Relaxed structures: MgCdZn8O10

A uniaxial stress strained MgCdZn8O10 along [1-100]. Positive strain is tensile. Indices refer to the conventional cell of the ordered crystal (P3m1). The atoms and the rest of the lattice relaxed, so that the only stress is the imposed one.

MgCdZn8O10 (P3m1), -1% uniaxial strain along [1-100], relaxed in PBEsol (VASP):
{"group": "Cm", "cell": {"a": 5.6, "b": 3.281, "c": 26.594, "beta": 90.02}, "sites": [["Cd", "2a", 0.3352, 0, 0.9267], ["Mg", "2a", 0.3344, 0, 0.7165], ["O", "2a", 0.3346, 0, 0.0098], ["O", "2a", 0.3348, 0, 0.2054], ["O", "2a", 0.3348, 0, 0.4011], ["O", "2a", 0.3349, 0, 0.5967], ["O", "2a", 0.3355, 0, 0.7908], ["O", "2a", 0.498, 0.5, 0.1076], ["O", "2a", 0.4981, 0.5, 0.3033], ["O", "2a", 0.4981, 0.5, 0.4989], ["O", "2a", 0.4986, 0.5, 0.8882], ["O", "2a", 0.4988, 0.5, 0.6944], ["Zn", "2a", 0.3338, 0, 0.1311], ["Zn", "2a", 0.3339, 0, 0.3268], ["Zn", "2a", 0.3339, 0, 0.5224], ["Zn", "2a", 0.499, 0.5, 0.0333], ["Zn", "2a", 0.4991, 0.5, 0.4246], ["Zn", "2a", 0.4991, 0.5, 0.229], ["Zn", "2a", 0.4992, 0.5, 0.6204], ["Zn", "2a", 0.4998, 0.5, 0.815]]}

MgCdZn8O10 (P3m1), +1% uniaxial strain along [1-100], relaxed in PBEsol (VASP):
{"group": "Cm", "cell": {"a": 5.713, "b": 3.251, "c": 26.449, "beta": 90.01}, "sites": [["Cd", "2a", 0.1682, 0.5, 0.9264], ["Mg", "2a", 0.1676, 0.5, 0.7162], ["O", "2a", 0.1677, 0.5, 0.0102], ["O", "2a", 0.168, 0.5, 0.2057], ["O", "2a", 0.1682, 0.5, 0.4014], ["O", "2a", 0.1683, 0.5, 0.597], ["O", "2a", 0.1686, 0.5, 0.791], ["O", "2a", 0.4981, 0.5, 0.1079], ["O", "2a", 0.4983, 0.5, 0.3036], ["O", "2a", 0.4985, 0.5, 0.4992], ["O", "2a", 0.4985, 0.5, 0.8884], ["O", "2a", 0.4988, 0.5, 0.6946], ["Zn", "2a", 0.1672, 0.5, 0.1309], ["Zn", "2a", 0.1673, 0.5, 0.3266], ["Zn", "2a", 0.1675, 0.5, 0.5222], ["Zn", "2a", 0.4988, 0.5, 0.0331], ["Zn", "2a", 0.499, 0.5, 0.2287], ["Zn", "2a", 0.4992, 0.5, 0.4244], ["Zn", "2a", 0.4992, 0.5, 0.6201], ["Zn", "2a", 0.4997, 0.5, 0.8146]]}

MgCdZn8O10 (P3m1), +2% uniaxial strain along [1-100], relaxed in PBEsol (VASP):
{"group": "Cm", "cell": {"a": 5.769, "b": 3.237, "c": 26.366, "beta": 90.02}, "sites": [["Cd", "2a", 0.1693, 0.5, 0.9262], ["Mg", "2a", 0.1686, 0.5, 0.716], ["O", "2a", 0.1686, 0.5, 0.0103], ["O", "2a", 0.1689, 0.5, 0.2059], ["O", "2a", 0.1697, 0.5, 0.4015], ["O", "2a", 0.17, 0.5, 0.5971], ["O", "2a", 0.1704, 0.5, 0.7911], ["O", "2a", 0.4962, 0.5, 0.1081], ["O", "2a", 0.4967, 0.5, 0.3037], ["O", "2a", 0.4968, 0.5, 0.8886], ["O", "2a", 0.4975, 0.5, 0.4994], ["O", "2a", 0.4978, 0.5, 0.6947], ["Zn", "2a", 0.1675, 0.5, 0.1308], ["Zn", "2a", 0.168, 0.5, 0.3264], ["Zn", "2a", 0.1688, 0.5, 0.522], ["Zn", "2a", 0.4975, 0.5, 0.0329], ["Zn", "2a", 0.4977, 0.5, 0.2286], ["Zn", "2a", 0.4985, 0.5, 0.4242], ["Zn", "2a", 0.4988, 0.5, 0.6199], ["Zn", "2a", 0.4993, 0.5, 0.8145]]}

MgCdZn8O10 (P3m1), +2% uniaxial strain along [1-100], other dimensions held, relaxed in PBEsol (VASP):
{"group": "Cm", "cell": {"a": 5.769, "b": 3.266, "c": 26.522, "beta": 90.0}, "sites": [["Cd", "2a", 0.1685, 0.5, 0.9261], ["Mg", "2a", 0.1679, 0.5, 0.7161], ["O", "2a", 0.1681, 0.5, 0.0102], ["O", "2a", 0.1683, 0.5, 0.2058], ["O", "2a", 0.1688, 0.5, 0.4015], ["O", "2a", 0.169, 0.5, 0.5971], ["O", "2a", 0.1691, 0.5, 0.7912], ["O", "2a", 0.4974, 0.5, 0.108], ["O", "2a", 0.4978, 0.5, 0.3036], ["O", "2a", 0.4978, 0.5, 0.8887], ["O", "2a", 0.4983, 0.5, 0.4993], ["O", "2a", 0.4984, 0.5, 0.6946], ["Zn", "2a", 0.1672, 0.5, 0.1308], ["Zn", "2a", 0.1676, 0.5, 0.3264], ["Zn", "2a", 0.1681, 0.5, 0.5221], ["Zn", "2a", 0.4984, 0.5, 0.033], ["Zn", "2a", 0.4984, 0.5, 0.2286], ["Zn", "2a", 0.499, 0.5, 0.4243], ["Zn", "2a", 0.4992, 0.5, 0.62], ["Zn", "2a", 0.4994, 0.5, 0.8147]]}
